Relaxed structures: Ca2MnBr6

Sheets with different numbers of layers were taken from layered Ca2MnBr6, stacked as in the bulk. Each sheet stands free in vacuum, and its atoms and in-plane lattice relaxed.

Ca2MnBr6 (C2/m), spin-polarized, relaxed in rVV10:
{"group": "C2/m", "cell": {"a": 14.327, "b": 4.112, "c": 9.497, "beta": 101.65}, "sites": [["Br", "4i", 0.0212, 0, 0.2897], ["Br", "4i", 0.1312, 0.5, 0.0144], ["Br", "4i", 0.189, 0.5, 0.6375], ["Ca", "4i", 0.1663, 0.5, 0.3253], ["Mn", "2a", 0, 0, 0]]}

A sheet of Ca2MnBr6 (C2/m), 1 layer, spin-polarized, relaxed in r2SCAN+rVV10:
9
Lattice="10.8225 0.0078 0 -0.7707 4.0032 0 0 0 16.2389" pbc="T T F"
Br 4.663 0.898 6.513
Br 0.62 2.195 6.603
Br 7.896 3.596 6.58
Mn 0 0 8.119
Ca 7.02 1.352 8.144
Ca 3.031 2.659 8.095
Br 9.431 1.816 9.636
Br 2.156 0.415 9.659
Br 5.389 3.113 9.726

A sheet of Ca2MnBr6 (C2/m), 1 layer, spin-polarized, relaxed in rVV10:
9
Lattice="10.8659 0.003 0 -0.7756 4.0286 0 0 0 16.2389" pbc="T T F"
Br 4.681 0.901 6.49
Br 0.622 2.209 6.578
Br 7.919 3.614 6.557
Mn 0 0 8.119
Ca 7.047 1.357 8.146
Ca 3.043 2.675 8.093
Br 2.171 0.418 9.682
Br 9.468 1.823 9.661
Br 5.41 3.13 9.749

A sheet of Ca2MnBr6 (C2/m), 2 layers, spin-polarized, relaxed in r2SCAN+rVV10:
18
Lattice="10.822 0.0071 0 -0.771 4.0044 0 0 0 22.4767" pbc="T T F"
Br 4.671 0.899 6.462
Br 7.909 3.599 6.55
Br 0.616 2.195 6.581
Ca 3.039 2.662 8.043
Mn 0.005 0.001 8.105
Ca 7.025 1.353 8.102
Br 2.178 0.419 9.621
Br 9.428 1.815 9.617
Br 5.389 3.114 9.67
Br 0.833 2.237 12.807
Br 4.815 0.927 12.856
Br 7.617 3.543 12.86
Mn 6.989 1.346 14.372
Ca 3.183 2.689 14.434
Ca 10.019 4.005 14.375
Br 9.135 1.759 15.927
Br 5.607 3.156 15.896
Br 2.323 0.447 16.015

A sheet of Ca2MnBr6 (C2/m), 2 layers, spin-polarized, relaxed in rVV10:
18
Lattice="10.8698 0.0022 0 -0.7762 4.0316 0 0 0 22.4767" pbc="T T F"
Br 4.687 0.902 6.462
Br 0.614 2.209 6.589
Br 7.94 3.619 6.551
Mn 0.003 0.001 8.14
Ca 7.054 1.358 8.122
Ca 3.051 2.678 8.065
Br 2.196 0.423 9.67
Br 9.46 1.821 9.672
Br 5.413 3.133 9.709
Br 4.827 0.929 12.806
Br 0.834 2.251 12.768
Br 7.657 3.565 12.805
Mn 7.021 1.352 14.337
Ca 3.196 2.706 14.411
Ca 10.063 4.028 14.355
Br 9.177 1.767 15.925
Br 5.634 3.175 15.887
Br 2.337 0.45 16.014
